AgPd3Al3 (Imm2)

AgPd3Al3 was derived from Ag4Al3 (Immm) by replacing 75% of the Ag by Pd in an ordered pattern.

Method
Structure relaxed by r2SCAN in a DFT program. Relaxed separately: PBEsol and the machine-learned potential PET-OMAD-S.

Computing times, on virtual CPUs of a shared AMD EPYC server
Method | k-points | One run
r2SCAN | 13×13×13 | 4.6 min on 1 CPU
PBEsol | 13×13×13 | 2.4 min on 1 CPU
r2SCAN+D3(BJ) | 13×13×13 | 3.5 min on 1 CPU
PET-OMAD-S | n/a | under 1 s on 1 CPU
One run is the wall time to compute the 7-atom cell from scratch, at fixed geometry with those k-points, plus any analysis of its bands, orbitals and charges, which differs between methods.

The density of states is a broadened average over interpolated bands, and can be 20% or more from the value at the Fermi level itself.

Structure
data_AgPd3Al3
_symmetry_space_group_name_H-M 'Imm2'
_symmetry_Int_Tables_number 44
_cell_length_a 2.983
_cell_length_b 3.548
_cell_length_c 19.945
_cell_angle_alpha 90
_cell_angle_beta 90
_cell_angle_gamma 90
loop_
_atom_site_label
_atom_site_fract_x
_atom_site_fract_y
_atom_site_fract_z
Al1 0 0 0.0116
Al2 0 0 0.706
Al3 0 0 0.2885
Pd1 0 0 0.8408
Pd2 0 0 0.1557
Pd3 0 0 0.5685
Ag1 0 0 0.4289

Properties
Formation energy (eV/atom): r2SCAN gives −0.617, PBEsol gives −0.625, PET-OMAD-S gives −0.627
Volume per atom (Å³): r2SCAN gives 15.08, PBEsol gives 14.87, PET-OMAD-S gives 14.86
Bulk modulus (GPa): PBEsol gives 138, PET-OMAD-S gives 130
Density of states within 0.4 eV of E_F (states/eV per atom): r2SCAN gives 0.33, PBEsol gives 0.36
Shear modulus (GPa): PBEsol gives 36, PET-OMAD-S gives 36

It has no band gap in r2SCAN, and the states at the Fermi level are mainly Al p and Pd d. The force field EAM has no result, as it relaxes the crystal to another structure.

Stability
At 0 K, r2SCAN finds no imaginary vibration at the zone centre, though PET-OMAD-S finds it unstable, with imaginary vibration in a supercell of 56 atoms (down to 39i cm⁻¹). Its r2SCAN energy of mixing from Ag4Al3 and Pd4Al3 in the Immm structure is −49 meV/atom.